Relaxed structures: Sn3GeO8

Biaxial strain was applied to Sn3GeO8 in the (001) plane. Positive strain is tensile. Indices refer to the conventional cell of the ordered crystal (Pmmm). On the tetragonal axes of the simpler crystal in which Ge and Sn aren't told apart, (001) is of the type {110}. The atoms and the rest of the lattice relaxed, so that the only stress is the imposed one.

Sn3GeO8 (Pmmm), -0.5% biaxial strain in the (001) plane, relaxed in PBEsol (VASP):
{"group": "Pmmm", "cell": {"a": 3.127, "b": 6.575, "c": 6.684}, "sites": [["Ge", "1d", 0.5, 0, 0.5], ["O", "2o", 0.5, 0.1946, 0], ["O", "2p", 0.5, 0.2929, 0.5], ["O", "2q", 0, 0, 0.318], ["O", "2r", 0, 0.5, 0.1959], ["Sn", "1a", 0, 0, 0], ["Sn", "1f", 0.5, 0.5, 0], ["Sn", "1g", 0, 0.5, 0.5]]}

Sn3GeO8 (Pmmm), -1% biaxial strain in the (001) plane, relaxed in PBEsol (VASP):
{"group": "Pmmm", "cell": {"a": 3.111, "b": 6.542, "c": 6.695}, "sites": [["Ge", "1d", 0.5, 0, 0.5], ["O", "2o", 0.5, 0.1947, 0], ["O", "2p", 0.5, 0.2926, 0.5], ["O", "2q", 0, 0, 0.3179], ["O", "2r", 0, 0.5, 0.1963], ["Sn", "1a", 0, 0, 0], ["Sn", "1f", 0.5, 0.5, 0], ["Sn", "1g", 0, 0.5, 0.5]]}

Sn3GeO8 (Pmmm), -1.5% biaxial strain in the (001) plane, relaxed in PBEsol (VASP):
{"group": "Pmmm", "cell": {"a": 3.095, "b": 6.509, "c": 6.706}, "sites": [["Ge", "1d", 0.5, 0, 0.5], ["O", "2o", 0.5, 0.1948, 0], ["O", "2p", 0.5, 0.2924, 0.5], ["O", "2q", 0, 0, 0.3178], ["O", "2r", 0, 0.5, 0.1967], ["Sn", "1a", 0, 0, 0], ["Sn", "1f", 0.5, 0.5, 0], ["Sn", "1g", 0, 0.5, 0.5]]}

Sn3GeO8 (Pmmm), -1.5% biaxial strain in the (001) plane, other dimensions held, relaxed in PBEsol (VASP):
{"group": "Pmmm", "cell": {"a": 3.095, "b": 6.509, "c": 6.673}, "sites": [["Ge", "1d", 0.5, 0, 0.5], ["O", "2o", 0.5, 0.1949, 0], ["O", "2p", 0.5, 0.2922, 0.5], ["O", "2q", 0, 0, 0.3176], ["O", "2r", 0, 0.5, 0.1967], ["Sn", "1a", 0, 0, 0], ["Sn", "1f", 0.5, 0.5, 0], ["Sn", "1g", 0, 0.5, 0.5]]}
